Relaxed structures: LaGeNO2

In LaGeNO2, every La atom was replaced by Sc, Y or Lu. Each began in the structure of LaGeNO2, and the atoms and the lattice relaxed within its symmetry.

LaGeNO2 (Imma), relaxed in PBEsol:
{"group": "Imma", "cell": {"a": 5.475, "b": 7.519, "c": 5.582}, "sites": [["Ge", "4b", 0, 0, 0.5], ["La", "4e", 0, 0.25, 0.0022], ["N", "4e", 0, 0.25, 0.4365], ["O", "8g", 0.25, 0.032, 0.75]]}

ScGeNO2 (Imma), unstable to distortion according to a learned potential, relaxed in r2SCAN:
{"group": "Imma", "cell": {"a": 5.196, "b": 7.358, "c": 5.23}, "sites": [["Ge", "4b", 0, 0, 0.5], ["N", "4e", 0, 0.25, 0.3813], ["O", "8g", 0.25, 0.0684, 0.75], ["Sc", "4e", 0, 0.25, 0.9833]]}

LuGeNO2 (Imma), unstable to distortion according to a learned potential, relaxed in r2SCAN:
{"group": "Imma", "cell": {"a": 5.263, "b": 7.389, "c": 5.403}, "sites": [["Ge", "4b", 0, 0, 0.5], ["Lu", "4e", 0, 0.25, 0.9889], ["N", "4e", 0, 0.25, 0.4002], ["O", "8g", 0.25, 0.058, 0.75]]}

LuGeNO2 (Imma), held on the lattice of LaGeNO2, relaxed in HSE06:
{"group": "Imma", "cell": {"a": 5.47, "b": 7.527, "c": 5.56}, "sites": [["Ge", "4b", 0, 0, 0.5], ["Lu", "4e", 0, 0.25, 0.9841], ["N", "4e", 0, 0.25, 0.3968], ["O", "8g", 0.25, 0.0599, 0.75]]}

LuGeNO2 (Imma), held on the lattice of LaGeNO2, relaxed in PBEsol:
{"group": "Imma", "cell": {"a": 5.475, "b": 7.519, "c": 5.582}, "sites": [["Ge", "4b", 0, 0, 0.5], ["Lu", "4e", 0, 0.25, 0.981], ["N", "4e", 0, 0.25, 0.3921], ["O", "8g", 0.25, 0.0632, 0.75]]}
